Relaxed structures: SiO2

Films of SiO2 were cut with (0001) or (10-10) faces. Each has the bulk's composition, and bare surfaces. The in-plane lattice was held at the bulk's, and all atoms relaxed.

The (10-10) surface of SiO2 (P3221), 11.4 Å film, relaxed in PBEsol (Quantum ESPRESSO):
24
Lattice="4.9476 0 0 0 5.4409 0 0 0 23.5583" pbc="T T F"
O 3.288 3.949 6.608
O 0.021 0.797 6.782
Si 3.726 5.214 7.365
Si 1.146 1.558 7.577
O 2.581 0.965 7.688
O 0.888 2.801 8.512
O 4.313 4.963 8.923
Si 0.032 3.669 9.614
O 3.959 2.604 10.286
O 1.061 4.254 10.732
O 2.118 1.143 11.471
Si 3.561 1.855 11.667
Si 1.087 5.4 11.891
O 4.592 0.671 12.087
O 3.535 3.001 12.826
O 1.485 4.651 13.272
Si 2.506 3.585 13.944
O 1.839 2.291 14.635
O 3.362 4.454 15.046
O 0.107 0.849 15.87
Si 3.62 0.256 15.981
Si 1.252 2.04 16.194
O 2.495 1.017 16.776
O 0.814 3.305 16.95
